Relaxed structures: Sc4ZrAg5

Films of Sc4ZrAg5 were cut with (110) or (101) faces. Each has the bulk's composition, and bare surfaces. Indices refer to the conventional cell of the ordered crystal (P4/mmm). On the cubic axes of the simpler crystal in which Sc and Zr aren't told apart, (110) is of the type {110} and (101) is of the type {510}. The in-plane lattice was held at the bulk's, and all atoms relaxed.

The (101) surface of Sc4ZrAg5 (P4/mmm), 9.9 Å film, relaxed in r2SCAN:
30
Lattice="17.8746 0 0 0 3.3707 0 0 0 22.2126" pbc="T T F"
Sc 10.193 0 6.458
Ag 1.331 1.685 6.819
Sc 13.795 0 7.12
Ag 4.903 1.685 7.153
Ag 8.219 1.685 7.716
Ag 11.75 1.685 8.101
Zr 17.207 0 8.34
Sc 2.909 0 8.532
Sc 6.277 0 9.066
Ag 14.928 1.685 9.084
Sc 9.6 0 9.638
Ag 1.073 1.685 10.092
Sc 12.843 0 10.272
Ag 4.31 1.685 10.51
Zr 16.573 0 11.106
Ag 7.636 1.685 11.106
Ag 10.961 1.685 11.703
Sc 2.429 0 11.94
Ag 14.198 1.685 12.121
Sc 5.671 0 12.574
Sc 8.995 0 13.147
Ag 0.343 1.685 13.128
Sc 12.363 0 13.681
Zr 15.939 0 13.872
Ag 3.521 1.685 14.112
Ag 7.053 1.685 14.496
Sc 1.476 0 15.092
Ag 10.368 1.685 15.06
Ag 13.941 1.685 15.394
Sc 5.078 0 15.755

The (101) surface of Sc4ZrAg5 (P4/mmm), 9.9 Å film, relaxed in PBEsol:
30
Lattice="17.5607 0 0 0 3.3508 0 0 0 22.2126" pbc="T T F"
Sc 10.049 0 6.517
Ag 1.303 1.675 6.815
Sc 13.617 0 7.149
Ag 4.824 1.675 7.211
Ag 8.085 1.675 7.754
Ag 11.591 1.675 8.151
Zr 16.921 0 8.325
Sc 2.834 0 8.525
Sc 6.172 0 9.086
Ag 14.674 1.675 9.137
Sc 9.451 0 9.661
Ag 1.033 1.675 10.083
Sc 12.639 0 10.3
Ag 4.223 1.675 10.49
Zr 16.282 0 11.106
Ag 7.502 1.675 11.106
Ag 10.78 1.675 11.722
Sc 2.364 0 11.913
Ag 13.97 1.675 12.129
Sc 5.552 0 12.552
Sc 8.831 0 13.126
Ag 0.329 1.675 13.075
Sc 12.169 0 13.687
Zr 15.643 0 13.888
Ag 3.412 1.675 14.062
Ag 6.918 1.675 14.458
Ag 10.179 1.675 15.001
Sc 1.386 0 15.063
Ag 13.7 1.675 15.398
Sc 4.954 0 15.695
